IrGe (F-43m)

This crystal was modelled from IrGe (Pnma) by relaxing it anew from the zinc blende structure.

Structure relaxed by r2SCAN in our DFT code. Relaxed separately: the hybrid HSE06 (our DFT code) and PBEsol (our DFT code).

Computing times, on virtual CPUs of a shared AMD EPYC server
Method | k-points | One run
r2SCAN (our DFT code) | 12×12×12 | 17 s on 1 CPU
r2SCAN (VASP) | 12×12×12 | not given
PBEsol (our DFT code) | 12×12×12 | 13 s on 1 CPU
SCAN (GPAW) | 12×12×12 | not given
HSE06 (our DFT code) | 10×10×10 | 40 s on 2 CPUs
HSE12 (our DFT code) | 10×10×10 | 45 s on 2 CPUs
RPA@r2SCAN (VASP) | n/a | not given
One run is the wall time to compute the 2-atom cell from scratch, at fixed geometry with those k-points, plus any analysis of its bands, orbitals and charges, which differs between methods. The RPA's time for a cell covers about twenty starts of its program, on the primitive cell and several k-meshes, which count as one run.

A machine-learned potential finds that this structure, once disturbed, distorts and gains at least 332 meV per atom. HSE06 tends to make a metal's bands too wide and its moments too large, so a GGA is often nearer to measurement. The density of states is a broadened average over interpolated bands, and can be 20% or more from the value at the Fermi level itself.

{"space_group": "F-43m (No. 216)", "abc_angstrom": [5.48, 5.48, 5.48], "angles": [90, 90, 90], "sites": [["Ir", "4a", 0, 0, 0], ["Ge", "4d", 0.25, 0.25, 0.75]]}

Property | r2SCAN | HSE06 | PBEsol
Formation energy (eV/atom) | 0.154 | 0.164 | 0.278
Volume per atom (Å³) | 20.57 | 20.49 | 20.41
Bulk modulus (GPa) | 138 | 140 | 138
Density of states at E_F (states/eV per atom) | 0.39 | 0.33 | 0.41
Shear modulus (GPa) | 14 | 13 | 9
Debye temperature from elasticity (K) | 143 | 135 | 116

It has no band gap in r2SCAN. It has none in HSE06 or HSE12 either. VdW-DF2 in the program VASP disagrees on the volume per atom, giving 23.05 Å³. Local-orbital LDA in the program SIESTA disagrees on the formation energy, giving 0.479 eV/atom.

A sample of this composition has been made, with a cell that fits Pnma (Hirai et al., 2013).

At 0 K, PBEsol finds no imaginary vibration at the zone centre, though local-orbital LDA in the program SIESTA finds almost no stiffness against one strain. In r2SCAN another structure, of space group Pnma, lies 485 meV/atom lower. The RPA's numerical error is about 5 meV per atom in a crystal with a clear gap and 15 in one without, or at times three times that, so it doesn't resolve smaller differences. In RPA@r2SCAN (VASP), at the r2SCAN geometry, this crystal's formation energy from the elements is 0.306 eV/atom, and another structure, of space group Pnma, lies 621 meV/atom lower.